Relaxed structures: TiCo2Al3

Films of TiCo2Al3 with (110) faces were cut to different thicknesses. Each has the bulk's composition, and bare surfaces. Indices refer to the conventional cell of the ordered crystal (P4/mmm). The in-plane lattice was held at the bulk's, and all atoms relaxed.

TiCo2Al3 (P4/mmm), relaxed in PBEsol:
{"group": "P4/mmm", "cell": {"a": 2.806, "c": 9.699}, "sites": [["Al", "1d", 0.5, 0.5, 0.5], ["Al", "2h", 0.5, 0.5, 0.2051], ["Co", "2g", 0, 0, 0.3525], ["Ti", "1a", 0, 0, 0]]}

The (110) surface of TiCo2Al3 (P4/mmm), 4.0 Å film, spin-polarized, relaxed in r2SCAN:
12
Lattice="9.7411 0 0 0 3.9733 0 0 0 14.9843" pbc="T T F"
Co 3.461 1.987 6.409
Co 6.28 1.987 6.409
Al 2.046 0 6.536
Al 4.871 0 6.525
Al 7.695 0 6.536
Ti 0 1.987 6.578
Ti 0 0 8.406
Al 2.046 1.987 8.448
Al 7.695 1.987 8.448
Al 4.871 1.987 8.459
Co 3.461 0 8.575
Co 6.28 0 8.575

The (110) surface of TiCo2Al3 (P4/mmm), 4.0 Å film, spin-polarized, relaxed in PBEsol (doubtful):
12
Lattice="9.6992 0 0 0 3.9687 0 0 0 14.9843" pbc="T T F"
Al 4.85 0 6.443
Al 2.047 0 6.511
Al 7.652 0 6.511
Co 3.467 1.984 6.507
Co 6.232 1.984 6.507
Ti 0 1.984 6.598
Ti 0 0 8.386
Co 3.467 0 8.477
Co 6.232 0 8.477
Al 2.047 1.984 8.473
Al 4.85 1.984 8.541
Al 7.652 1.984 8.473

The (110) surface of TiCo2Al3 (P4/mmm), 6.0 Å film, relaxed in r2SCAN:
18
Lattice="9.7411 0 0 0 3.9733 0 0 0 16.9687" pbc="T T F"
Al 4.871 0 6.401
Al 2.061 0 6.468
Al 7.68 0 6.468
Ti 0 1.987 6.574
Co 3.455 1.987 6.56
Co 6.286 1.987 6.56
Ti 0 0 8.484
Co 3.471 0 8.484
Co 6.27 0 8.484
Al 2.055 1.987 8.484
Al 4.871 1.987 8.484
Al 7.686 1.987 8.484
Ti 0 1.987 10.394
Co 3.455 1.987 10.409
Co 6.286 1.987 10.409
Al 2.061 0 10.5
Al 7.68 0 10.5
Al 4.871 0 10.567

The (110) surface of TiCo2Al3 (P4/mmm), 6.0 Å film, relaxed in PBEsol:
18
Lattice="9.6992 0 0 0 3.9687 0 0 0 16.9687" pbc="T T F"
Al 4.85 0 6.38
Al 2.045 0 6.463
Al 7.654 0 6.463
Ti 0 1.984 6.599
Co 3.438 1.984 6.565
Co 6.261 1.984 6.565
Ti 0 0 8.484
Co 3.454 0 8.484
Co 6.245 0 8.484
Al 2.041 1.984 8.484
Al 4.85 1.984 8.484
Al 7.658 1.984 8.484
Ti 0 1.984 10.37
Co 3.438 1.984 10.404
Co 6.261 1.984 10.404
Al 2.045 0 10.506
Al 7.654 0 10.506
Al 4.85 0 10.589

The (110) surface of TiCo2Al3 (P4/mmm), 7.9 Å film, spin-polarized, relaxed in r2SCAN:
24
Lattice="9.7411 0 0 0 3.9733 0 0 0 18.9531" pbc="T T F"
Al 2.041 0 6.448
Al 4.871 0 6.438
Al 7.7 0 6.448
Ti 0 1.987 6.539
Co 3.441 1.987 6.478
Co 6.3 1.987 6.478
Ti 0 0 8.412
Al 2.054 1.987 8.446
Al 4.871 1.987 8.448
Al 7.687 1.987 8.446
Co 3.445 0 8.51
Co 6.296 0 8.51
Co 3.445 1.987 10.443
Co 6.296 1.987 10.443
Al 2.054 0 10.507
Al 4.871 0 10.505
Al 7.687 0 10.507
Ti 0 1.987 10.541
Ti 0 0 12.414
Co 3.441 0 12.475
Co 6.3 0 12.475
Al 2.041 1.987 12.505
Al 4.871 1.987 12.515
Al 7.7 1.987 12.505

The (110) surface of TiCo2Al3 (P4/mmm), 7.9 Å film, spin-polarized, relaxed in PBEsol:
24
Lattice="9.6992 0 0 0 3.9687 0 0 0 18.9531" pbc="T T F"
Al 4.85 0 6.39
Al 2.045 0 6.453
Al 7.654 0 6.453
Ti 0 1.984 6.571
Co 3.443 1.984 6.553
Co 6.257 1.984 6.553
Ti 0 0 8.455
Co 3.426 0 8.511
Co 6.273 0 8.511
Al 2.016 1.984 8.457
Al 4.85 1.984 8.476
Al 7.683 1.984 8.457
Co 3.426 1.984 10.442
Co 6.273 1.984 10.442
Al 2.016 0 10.496
Al 4.85 0 10.477
Al 7.683 0 10.496
Ti 0 1.984 10.498
Ti 0 0 12.383
Co 3.443 0 12.4
Co 6.257 0 12.4
Al 2.045 1.984 12.5
Al 7.654 1.984 12.5
Al 4.85 1.984 12.563

The (110) surface of TiCo2Al3 (P4/mmm), 9.9 Å film, relaxed in r2SCAN:
30
Lattice="9.7411 0 0 0 3.9733 0 0 0 20.9374" pbc="T T F"
Al 2.076 0 6.444
Al 4.871 0 6.394
Al 7.665 0 6.444
Ti 0 1.987 6.532
Co 3.469 1.987 6.572
Co 6.272 1.987 6.572
Ti 0 0 8.441
Al 2.025 1.987 8.45
Al 7.716 1.987 8.45
Co 3.449 0 8.513
Co 6.292 0 8.513
Al 4.871 1.987 8.492
Al 2.01 0 10.469
Al 4.871 0 10.469
Al 7.731 0 10.469
Ti 0 1.987 10.469
Co 3.428 1.987 10.469
Co 6.313 1.987 10.469
Co 3.449 0 12.425
Co 6.292 0 12.425
Al 4.871 1.987 12.445
Ti 0 0 12.497
Al 2.025 1.987 12.487
Al 7.716 1.987 12.487
Ti 0 1.987 14.406
Co 3.469 1.987 14.366
Co 6.272 1.987 14.366
Al 2.076 0 14.493
Al 4.871 0 14.543
Al 7.665 0 14.493

The (110) surface of TiCo2Al3 (P4/mmm), 9.9 Å film, relaxed in PBEsol:
30
Lattice="9.6992 0 0 0 3.9687 0 0 0 20.9374" pbc="T T F"
Al 2.058 0 6.444
Al 4.85 0 6.373
Al 7.641 0 6.444
Ti 0 1.984 6.549
Co 3.452 1.984 6.578
Co 6.247 1.984 6.578
Ti 0 0 8.444
Co 3.429 0 8.512
Co 6.271 0 8.512
Al 2.007 1.984 8.456
Al 4.85 1.984 8.498
Al 7.692 1.984 8.456
Al 1.992 0 10.469
Al 4.85 0 10.469
Al 7.708 0 10.469
Ti 0 1.984 10.469
Co 3.405 1.984 10.469
Co 6.294 1.984 10.469
Co 3.429 0 12.425
Co 6.271 0 12.425
Al 4.85 1.984 12.439
Ti 0 0 12.493
Al 2.007 1.984 12.482
Al 7.692 1.984 12.482
Ti 0 1.984 14.388
Co 3.452 1.984 14.359
Co 6.247 1.984 14.359
Al 2.058 0 14.493
Al 7.641 0 14.493
Al 4.85 0 14.564
